Relaxed structures: InVO4

In InVO4, one V atom in 4 was replaced by Zr, Hf or Ta. All runs used one cell of 24 atoms, in which the atoms and the lattice relaxed.

InVO4 (P2/c), relaxed in r2SCAN+D3(BJ)-ATM:
{"group": "P2/c", "cell": {"a": 4.731, "b": 5.614, "c": 4.934, "beta": 92.21}, "sites": [["In", "2e", 0, 0.2009, 0.75], ["O", "4g", 0.2515, 0.1227, 0.111], ["O", "4g", 0.2892, 0.4038, 0.5437], ["V", "2f", 0.5, 0.3189, 0.25]]}

Zr substituting for V in InVO4 (P2/c), 1 in 4, spin-polarized, relaxed in HSE06:
24
Lattice="-4.575 0 -5.0051 5.0184 0 -4.9915 4.7967 -5.7696 0.0068" pbc="T T T"
V 2.892 -3.904 -8.76
In 0.388 -1.129 -8.747
O 3.969 -5.031 -8.03
O 3.703 -2.293 -7.736
O 1.85 -3.53 -7.075
O 1.544 -0.766 -6.955
In 5.092 -4.69 -6.195
V 2.676 -1.833 -6.244
O 3.807 -0.766 -5.534
O -0.764 -0.603 -5.476
O 3.501 -3.53 -5.413
O -1.097 -3.505 -5.191
O 1.648 -2.293 -4.753
O 6.347 -2.374 -4.606
O 1.382 -5.031 -4.459
O 6.294 -4.929 -4.408
V 2.459 -3.904 -3.729
In 0.166 -1.184 -3.749
O 3.632 -4.929 -3.076
O 3.579 -2.374 -2.878
O 1.43 -3.505 -2.306
O 1.096 -0.603 -2.021
In 4.834 -4.69 -1.289
Zr 2.454 -1.839 -1.246

Zr substituting for V in InVO4 (P2/c), 1 in 4, spin-polarized, relaxed in PBEsol:
24
Lattice="-4.603 0 -5.0478 4.9808 0 -4.9717 4.7919 -5.7272 0.0381" pbc="T T T"
In 0.331 -1.075 -8.767
V 2.735 -3.904 -8.699
O 3.892 -5.028 -8.003
O 3.666 -2.305 -7.72
O 1.706 -3.448 -7.207
O 1.504 -0.742 -6.965
In 5.06 -4.614 -6.202
V 2.632 -1.832 -6.243
O 3.76 -0.742 -5.521
O -0.793 -0.589 -5.511
O 3.558 -3.448 -5.28
O -1.152 -3.448 -5.187
O 1.599 -2.305 -4.766
O 6.293 -2.376 -4.58
O 1.372 -5.028 -4.484
O 6.234 -4.968 -4.396
V 2.529 -3.904 -3.787
In 0.142 -1.147 -3.757
O 3.634 -4.968 -3.043
O 3.575 -2.376 -2.858
O 1.436 -3.448 -2.328
O 1.077 -0.589 -2.004
In 4.807 -4.614 -1.236
Zr 2.443 -1.827 -1.233

Zr substituting for V in InVO4 (P2/c), 1 in 4, spin-polarized, relaxed in r2SCAN:
24
Lattice="-4.5888 0 -5.0321 5.0137 0 -5.0002 4.8013 -5.7529 0.0159" pbc="T T T"
V 2.855 -3.904 -8.774
In 0.372 -1.1 -8.778
O 3.952 -5.034 -8.032
O 3.699 -2.291 -7.754
O 1.796 -3.492 -7.143
O 1.528 -0.738 -6.981
V 2.666 -1.823 -6.262
In 5.094 -4.666 -6.207
O 3.804 -0.738 -5.544
O -0.783 -0.597 -5.502
O 3.536 -3.492 -5.381
O -1.112 -3.491 -5.202
O 1.633 -2.291 -4.771
O 6.321 -2.385 -4.616
O 1.38 -5.034 -4.493
O 6.281 -4.964 -4.413
V 2.477 -3.904 -3.75
In 0.159 -1.151 -3.762
O 3.641 -4.964 -3.08
O 3.6 -2.385 -2.877
O 1.431 -3.491 -2.323
O 1.101 -0.597 -2.022
In 4.827 -4.666 -1.286
Zr 2.454 -1.836 -1.246

Zr substituting for V in InVO4 (P2/c), 1 in 4, spin-polarized, relaxed in r2SCAN+D3(BJ)-ATM:
24
Lattice="-4.581 0 -5.0226 5.0068 0 -4.9922 4.7939 -5.7357 0.0152" pbc="T T T"
V 2.851 -3.894 -8.757
In 0.373 -1.095 -8.763
O 3.948 -5.024 -8.016
O 3.695 -2.285 -7.741
O 1.793 -3.479 -7.132
O 1.527 -0.731 -6.969
V 2.663 -1.815 -6.252
In 5.091 -4.649 -6.195
O 3.799 -0.731 -5.534
O -0.781 -0.592 -5.493
O 3.533 -3.479 -5.371
O -1.108 -3.478 -5.189
O 1.631 -2.285 -4.762
O 6.306 -2.385 -4.611
O 1.379 -5.024 -4.488
O 6.273 -4.957 -4.405
In 0.16 -1.146 -3.756
V 2.475 -3.894 -3.746
O 3.635 -4.957 -3.076
O 3.601 -2.385 -2.87
O 1.428 -3.478 -2.322
O 1.101 -0.592 -2.018
In 4.816 -4.649 -1.286
Zr 2.45 -1.829 -1.244

Hf substituting for V in InVO4 (P2/c), 1 in 4, spin-polarized, relaxed in HSE06:
24
Lattice="-4.5664 0 -5.0043 5.0136 0 -4.9945 4.79 -5.7659 0.0049" pbc="T T T"
V 2.887 -3.899 -8.763
In 0.391 -1.129 -8.749
O 3.968 -5.023 -8.039
O 3.702 -2.291 -7.736
O 1.849 -3.527 -7.08
O 1.544 -0.762 -6.958
In 5.084 -4.694 -6.201
V 2.674 -1.829 -6.247
O 3.805 -0.762 -5.536
O -0.771 -0.609 -5.48
O 3.5 -3.527 -5.414
O -1.097 -3.501 -5.2
O 1.647 -2.291 -4.758
O 6.341 -2.369 -4.609
O 1.381 -5.023 -4.454
O 6.281 -4.926 -4.41
V 2.462 -3.899 -3.731
In 0.168 -1.177 -3.75
O 3.634 -4.926 -3.079
O 3.574 -2.369 -2.88
O 1.433 -3.501 -2.299
O 1.106 -0.609 -2.019
In 4.832 -4.694 -1.288
Hf 2.451 -1.858 -1.247

Hf substituting for V in InVO4 (P2/c), 1 in 4, spin-polarized, relaxed in PBEsol:
24
Lattice="-4.5897 0 -5.0512 4.973 0 -4.9811 4.7813 -5.7211 0.0351" pbc="T T T"
In 0.335 -1.071 -8.778
V 2.718 -3.895 -8.705
O 3.888 -5.017 -8.027
O 3.668 -2.303 -7.728
O 1.702 -3.448 -7.223
O 1.504 -0.742 -6.974
V 2.63 -1.833 -6.253
In 5.046 -4.617 -6.224
O 3.756 -0.742 -5.531
O -0.799 -0.597 -5.524
O 3.558 -3.448 -5.282
O -1.15 -3.441 -5.203
O 1.593 -2.303 -4.778
O 6.293 -2.36 -4.585
O 1.372 -5.017 -4.479
O 6.212 -4.961 -4.409
V 2.542 -3.895 -3.8
In 0.144 -1.136 -3.762
O 3.638 -4.961 -3.045
O 3.557 -2.36 -2.869
O 1.438 -3.441 -2.321
O 1.087 -0.597 -2.001
In 4.804 -4.617 -1.231
Hf 2.439 -1.85 -1.237

Hf substituting for V in InVO4 (P2/c), 1 in 4, spin-polarized, relaxed in r2SCAN:
24
Lattice="-4.5751 0 -5.0298 5.004 0 -5.0025 4.7896 -5.7504 0.0136" pbc="T T T"
V 2.847 -3.897 -8.779
In 0.375 -1.101 -8.778
O 3.948 -5.025 -8.044
O 3.696 -2.29 -7.754
O 1.791 -3.488 -7.15
O 1.526 -0.736 -6.981
V 2.663 -1.823 -6.263
In 5.077 -4.675 -6.213
O 3.799 -0.736 -5.546
O -0.794 -0.607 -5.507
O 3.535 -3.488 -5.377
O -1.113 -3.488 -5.214
O 1.629 -2.29 -4.773
O 6.313 -2.376 -4.622
O 1.377 -5.025 -4.483
O 6.258 -4.96 -4.416
In 0.161 -1.14 -3.762
V 2.479 -3.897 -3.748
O 3.642 -4.96 -3.081
O 3.588 -2.376 -2.875
O 1.434 -3.488 -2.31
O 1.116 -0.607 -2.017
In 4.824 -4.675 -1.283
Hf 2.448 -1.858 -1.247

Hf substituting for V in InVO4 (P2/c), 1 in 4, spin-polarized, relaxed in r2SCAN+D3(BJ)-ATM:
24
Lattice="-4.5671 0 -5.0201 4.9966 0 -4.9942 4.7819 -5.7356 0.0129" pbc="T T T"
V 2.843 -3.888 -8.762
In 0.376 -1.096 -8.763
O 3.943 -5.016 -8.028
O 3.692 -2.285 -7.74
O 1.788 -3.477 -7.138
O 1.525 -0.729 -6.969
V 2.659 -1.816 -6.252
In 5.072 -4.659 -6.202
O 3.794 -0.729 -5.536
O -0.792 -0.602 -5.498
O 3.531 -3.477 -5.367
O -1.108 -3.476 -5.201
O 1.627 -2.285 -4.765
O 6.298 -2.376 -4.616
O 1.376 -5.016 -4.477
O 6.25 -4.954 -4.408
In 0.161 -1.137 -3.755
V 2.476 -3.888 -3.743
O 3.636 -4.954 -3.077
O 3.588 -2.376 -2.869
O 1.43 -3.476 -2.309
O 1.114 -0.602 -2.013
In 4.814 -4.659 -1.283
Hf 2.445 -1.852 -1.245

Ta substituting for V in InVO4 (P2/c), 1 in 4, relaxed in HSE06:
24
Lattice="-4.5607 0 -5.0103 4.9557 0 -4.9536 4.7582 -5.6856 0.0283" pbc="T T T"
In 0.346 -1.074 -8.718
V 2.682 -3.872 -8.629
O 3.869 -4.962 -7.995
O 3.659 -2.273 -7.661
O 1.685 -3.445 -7.207
O 1.505 -0.731 -6.927
In 5.021 -4.584 -6.203
V 2.626 -1.804 -6.213
O -0.863 -0.65 -5.513
O 3.747 -0.731 -5.5
O -1.161 -3.404 -5.202
O 3.567 -3.445 -5.219
O 1.593 -2.273 -4.765
O 6.286 -2.301 -4.624
O 1.383 -4.962 -4.432
O 6.17 -4.926 -4.389
V 2.57 -3.872 -3.798
In 0.148 -1.169 -3.736
O 3.642 -4.926 -3.027
O 3.527 -2.301 -2.792
O 1.457 -3.404 -2.271
O 1.159 -0.65 -1.96
In 4.792 -4.584 -1.214
Ta 2.428 -1.881 -1.231

Ta substituting for V in InVO4 (P2/c), 1 in 4, relaxed in PBEsol:
24
Lattice="-4.5685 0 -5.0172 4.96 0 -4.9567 4.7642 -5.6825 0.0303" pbc="T T T"
In 0.343 -1.069 -8.727
V 2.689 -3.863 -8.637
O 3.878 -4.975 -7.998
O 3.663 -2.28 -7.686
O 1.686 -3.426 -7.198
O 1.492 -0.719 -6.93
In 5.032 -4.583 -6.204
V 2.627 -1.815 -6.219
O 3.762 -0.719 -5.507
O -0.873 -0.64 -5.525
O -1.166 -3.399 -5.205
O 3.567 -3.426 -5.24
O 1.591 -2.28 -4.751
O 6.286 -2.317 -4.63
O 1.376 -4.975 -4.439
O 6.16 -4.942 -4.385
V 2.565 -3.863 -3.801
In 0.147 -1.139 -3.74
O 3.662 -4.942 -3.035
O 3.536 -2.317 -2.79
O 1.46 -3.399 -2.276
O 1.167 -0.64 -1.955
In 4.79 -4.583 -1.216
Ta 2.431 -1.877 -1.232

Ta substituting for V in InVO4 (P2/c), 1 in 4, relaxed in r2SCAN:
24
Lattice="-4.57 0 -5.0255 4.9665 0 -4.9694 4.7682 -5.6818 0.0281" pbc="T T T"
V 2.692 -3.868 -8.657
In 0.347 -1.069 -8.746
O 3.883 -4.973 -8.013
O 3.674 -2.274 -7.693
O 1.685 -3.433 -7.224
O 1.499 -0.716 -6.951
In 5.038 -4.583 -6.22
V 2.632 -1.806 -6.233
O 3.765 -0.716 -5.515
O -0.873 -0.643 -5.532
O -1.162 -3.402 -5.213
O 3.579 -3.433 -5.242
O 1.59 -2.274 -4.772
O 6.291 -2.309 -4.648
O 1.381 -4.973 -4.453
O 6.171 -4.945 -4.402
V 2.572 -3.868 -3.808
In 0.149 -1.142 -3.748
O 3.663 -4.945 -3.038
O 3.543 -2.309 -2.792
O 1.46 -3.402 -2.283
O 1.17 -0.643 -1.964
In 4.796 -4.583 -1.22
Ta 2.434 -1.875 -1.235

Ta substituting for V in InVO4 (P2/c), 1 in 4, relaxed in r2SCAN+D3(BJ)-ATM:
24
Lattice="-4.5616 0 -5.0154 4.9614 0 -4.963 4.7615 -5.6655 0.0262" pbc="T T T"
In 0.35 -1.068 -8.731
V 2.692 -3.858 -8.643
O 3.88 -4.963 -7.999
O 3.673 -2.269 -7.681
O 1.683 -3.42 -7.213
O 1.5 -0.709 -6.94
In 5.035 -4.567 -6.211
V 2.631 -1.801 -6.223
O 3.762 -0.709 -5.507
O -0.869 -0.637 -5.522
O -1.156 -3.39 -5.2
O 3.578 -3.42 -5.234
O 1.589 -2.269 -4.765
O 6.281 -2.307 -4.645
O 1.381 -4.963 -4.448
O 6.164 -4.936 -4.397
V 2.569 -3.858 -3.803
In 0.15 -1.139 -3.742
O 3.659 -4.936 -3.034
O 3.542 -2.307 -2.786
O 1.456 -3.39 -2.284
O 1.169 -0.637 -1.962
In 4.788 -4.567 -1.22
Ta 2.431 -1.866 -1.234
